NbCuAl (I4mm)

The starting structure is a calculated one from the Alexandria database (agm001833873).

Structure relaxed by r2SCAN in our DFT code. Also run on that structure: the hybrid HSE06 (our DFT code). Relaxed separately: PBEsol (our DFT code) and the machine-learned potential PET-OMat-S.

Computing times, on virtual CPUs of a shared AMD EPYC server
Method | k-points | One run
r2SCAN (our DFT code) | 14×14×14 | 36 s on 1 CPU
r2SCAN (VASP) | 14×14×14 | not given
PBEsol (our DFT code) | 14×14×14 | 27 s on 1 CPU
MS1 (VASP) | 14×14×14 | not given
r2SCAN+SOC (our DFT code) | 14×14×14 | 80 s on 1 CPU
HSE06 (our DFT code) | 13×13×13 | 31 s on 8 CPUs
PET-OMat-S | n/a | under 1 s on 1 CPU
One run is the wall time to compute the 3-atom cell from scratch, at fixed geometry with those k-points, plus any analysis of its bands, orbitals and charges, which differs between methods.

The Fermi velocity is from interpolated bands, which at times puts it 10 to 20% too low. HSE06 tends to make a metal's bands too wide and its moments too large, so a GGA is often nearer to measurement. The density of states is a broadened average over interpolated bands, and can be 20% or more from the value at the Fermi level itself.

Property | r2SCAN | HSE06 | PBEsol | PET-OMat-S
Formation energy (eV/atom) | −0.263 | n/a | −0.229 | −0.236
Volume per atom (Å³) | 14.69 | n/a | 14.48 | 14.98
Bulk modulus (GPa) | n/a | n/a | 161 | 148
Density of states at E_F (states/eV per atom) | 0.41 | 0.32 | 0.44 | n/a
Shear modulus (GPa) | n/a | n/a | 78 | 73
Debye temperature from elasticity (K) | n/a | n/a | 454 | 443
Highest phonon at Γ (cm⁻¹) | n/a | n/a | 319 | 311
Mean Fermi velocity (10⁵ m/s) | 5.0 | 6.1 | 4.7 | n/a

It has no band gap in r2SCAN, and the states at the Fermi level are mainly Nb d. It has none in HSE06 either.

At 0 K, PBEsol finds no imaginary vibration at the zone centre.

The crystal is tetragonal, I4mm (No. 107), with a = 2.885 Å, c = 10.591 Å. Its sites are Al 2a (0, 0, 0.3143); Cu 2a (0, 0, 0.6770); Nb 2a (0, 0, 0.0008).